Relaxed structures: Sn2Ge5Si

In Sn2Ge5Si, one Si atom in 4 was replaced by B, Al or P. All runs used one cell of 32 atoms, in which the atoms and the lattice relaxed.

Sn2Ge5Si (I-4), relaxed in PBEsol (GPAW):
{"group": "I-4", "cell": {"a": 5.885, "c": 11.604}, "sites": [["Ge", "2c", 0, 0.5, 0.25], ["Ge", "8g", 0.2217, 0.2459, 0.1235], ["Si", "2a", 0, 0, 0], ["Sn", "2b", 0, 0, 0.5], ["Sn", "2d", 0, 0.5, 0.75]]}

B substituting for Si in Sn2Ge5Si (I-4), 1 in 4, relaxed in PBEsol (GPAW):
{"group": "I-4", "cell": {"a": 8.212, "c": 23.151}, "sites": [["B", "2a", 0, 0, 0], ["Ge", "8g", 0.0101, 0.2094, 0.0542], ["Ge", "8g", 0.0116, 0.7363, 0.8112], ["Ge", "8g", 0.0126, 0.2364, 0.5619], ["Ge", "8g", 0.0138, 0.7292, 0.3147], ["Ge", "8g", 0.2414, 0.2444, 0.1222], ["Si", "2b", 0, 0, 0.5], ["Si", "2c", 0, 0.5, 0.25], ["Si", "2d", 0, 0.5, 0.75], ["Sn", "4e", 0, 0, 0.2535], ["Sn", "4f", 0, 0.5, 0.0023], ["Sn", "8g", 0.2435, 0.7527, 0.1228]]}

Al substituting for Si in Sn2Ge5Si (I-4), 1 in 4, relaxed in PBEsol (GPAW):
{"group": "I-4", "cell": {"a": 8.297, "c": 23.474}, "sites": [["Al", "2a", 0, 0, 0], ["Ge", "8g", 0.0109, 0.7382, 0.3098], ["Ge", "8g", 0.0117, 0.2348, 0.5611], ["Ge", "8g", 0.0121, 0.7313, 0.813], ["Ge", "8g", 0.0144, 0.2362, 0.0639], ["Ge", "8g", 0.2456, 0.7521, 0.3743], ["Si", "2b", 0, 0, 0.5], ["Si", "2c", 0, 0.5, 0.25], ["Si", "2d", 0, 0.5, 0.75], ["Sn", "4e", 0, 0, 0.2468], ["Sn", "4f", 0, 0.5, 0.0018], ["Sn", "8g", 0.2471, 0.2501, 0.375]]}

P substituting for Si in Sn2Ge5Si (I-4), 1 in 4, relaxed in PBEsol (GPAW):
{"group": "I-4", "cell": {"a": 8.353, "c": 23.155}, "sites": [["Ge", "8g", 0.0105, 0.2341, 0.0615], ["Ge", "8g", 0.0122, 0.2331, 0.562], ["Ge", "8g", 0.0123, 0.7355, 0.8105], ["Ge", "8g", 0.0129, 0.7303, 0.3131], ["Ge", "8g", 0.2466, 0.7503, 0.8753], ["P", "2a", 0, 0, 0], ["Si", "2b", 0, 0, 0.5], ["Si", "2c", 0, 0.5, 0.25], ["Si", "2d", 0, 0.5, 0.75], ["Sn", "4e", 0, 0, 0.2524], ["Sn", "4f", 0, 0.5, 0.5014], ["Sn", "8g", 0.2475, 0.2511, 0.8746]]}
